Crystal record: LiCdC12 (P6/mmm)

The starting structure is that of LiC6 (P6/mmm), with half of the Li replaced by Cd in one ordered arrangement.

How was it computed?
The geometry is from PBEsol (VASP, 520 eV cutoff) under symmetry constraints. Values from the machine-learned potential PET-OMAD-S and PBE (GPAW) follow a separate relaxation.

Computing times, on virtual CPUs of a shared server
Method | k-points | One run
PBEsol (VASP) | 9×9×3 | not given
PBE (GPAW) | 9×9×3 | 3 min on 2 CPUs
r2SCAN (VASP) | 9×9×3 | not given
PET-OMAD-S | n/a | under 1 s on 1 CPU
One run is the wall time to compute the 14-atom cell from scratch, at fixed geometry with those k-points, plus any analysis of its bands, orbitals and charges, which differs between methods.

The density of states is a broadened average over interpolated bands, and can be 20% or more from the value at the Fermi level itself. The formation energy's elemental references include diamond-cubic C.

Where are the atoms?
The crystal is hexagonal (P6/mmm). Its primitive cell in extended XYZ format, in Å:
14
Lattice="4.2841 0 0 -2.142 3.7101 0 0 0 10.6546" pbc="T T T"
Li 0 0 0
C -0.714 1.236 1.872
C 1.428 2.474 1.872
C 1.428 0 1.872
C -1.428 2.474 1.872
C 0.714 1.236 1.872
C 2.856 0 1.872
C -0.714 1.236 8.783
C 1.428 2.474 8.783
C 1.428 0 8.783
C -1.428 2.474 8.783
C 0.714 1.236 8.783
C 2.856 0 8.783
Cd 0 0 5.327

What does the calculation predict?
Formation energy (eV/atom): PBEsol gives 0.033, PET-OMAD-S gives 0.001, PBE gives −0.072
Volume per atom (Å³): PBEsol gives 12.10, PET-OMAD-S gives 12.50, PBE gives 13.60
Density of states within 0.4 eV of E_F (states/eV per atom): PBEsol gives 0.13, PBE gives 0.14

It has no band gap in PBEsol, and the states at the Fermi level are mainly C p.

What is known of its stability?
At 0 K, PET-OMAD-S finds it unstable, with imaginary vibration at the zone centre (down to 28i cm⁻¹). In PBEsol it is unstable against its elements.